CdCoCu4O6 (Pmm2)

This crystal was built from MgCu2O3 (Pmmn) by replacing 50% of the Mg by Cd in an ordered pattern, then replacing Mg by Co. Relaxed with PBEsol (GPAW) in place of PBEsol (our DFT code), this cell has proportions that differ by 3%, so its geometry is uncertain.

The geometry is from PBEsol (our DFT code, 420 eV cutoff) under symmetry constraints. Values from the machine-learned potential SevenNet-l3i5 follow a separate relaxation.

Computing times, on virtual CPUs of a shared AMD EPYC server
Method | k-points | One run
PBEsol (our DFT code) | 8×3×9 | 1.9 min on 1 CPU
r2SCAN (our DFT code) | 8×3×9 | 3 min on 1 CPU
HSE06 (VASP) | 4×2×5 | not given
SevenNet-l3i5 | n/a | under 1 s on 1 CPU
One run is the wall time to compute the 12-atom cell from scratch, at fixed geometry with those k-points, plus any analysis of its bands, orbitals and charges, which differs between methods.

PBEsol often misses the gap of magnetic compounds like this one. The density of states is a broadened average over interpolated bands, and can be 20% or more from the value at the Fermi level itself. Bulk CdCoCu4O6 was computed with parallel spins. At its relaxed geometry under PBEsol, the lower of two antiparallel starts ends about 70 meV per magnetic atom lower, so the moment, gap and stability given are not the ground state's.

The crystal is orthorhombic (Pmm2). Its primitive cell in fractional coordinates:
a, b, c = 3.887, 9.766, 3.424 Å; α, β, γ = 90°, 90°, 90°
O 0 0.5 0.5113
O 0.5 0 0.5904
O 0 0.8182 0.873
O 0.5 0.6455 0.0767
O 0 0.1818 0.873
O 0.5 0.3545 0.0767
Cd 0 0 0.2953
Co 0.5 0.5 0.6903
Cu 0 0.3458 0.177
Cu 0.5 0.1761 0.8297
Cu 0 0.6542 0.177
Cu 0.5 0.8239 0.8297

Property | Method and value
Formation energy (eV/atom) | PBEsol gives −0.632
Spin moment per atom (μB) | PBEsol gives 0.22
Volume per atom (Å³) | PBEsol gives 10.83, SevenNet-l3i5 gives 11.30
Bulk modulus (GPa) | PBEsol gives 87, SevenNet-l3i5 gives 69
Density of states within 0.4 eV of E_F (states/eV per atom) | PBEsol gives 0.50
Shear modulus (GPa) | PBEsol gives 29, SevenNet-l3i5 gives 28

It has no band gap in PBEsol, and the states at the Fermi level are mainly Co d and Cu d. The hybrid HSE06 in our DFT code has no result, as its electronic state failed the program's own checks. PBEsol+DMFT in the program w2dynamics has no result, as it moved more charge than its fixed density allows.

At 0 K, PBEsol finds no imaginary vibration at the zone centre.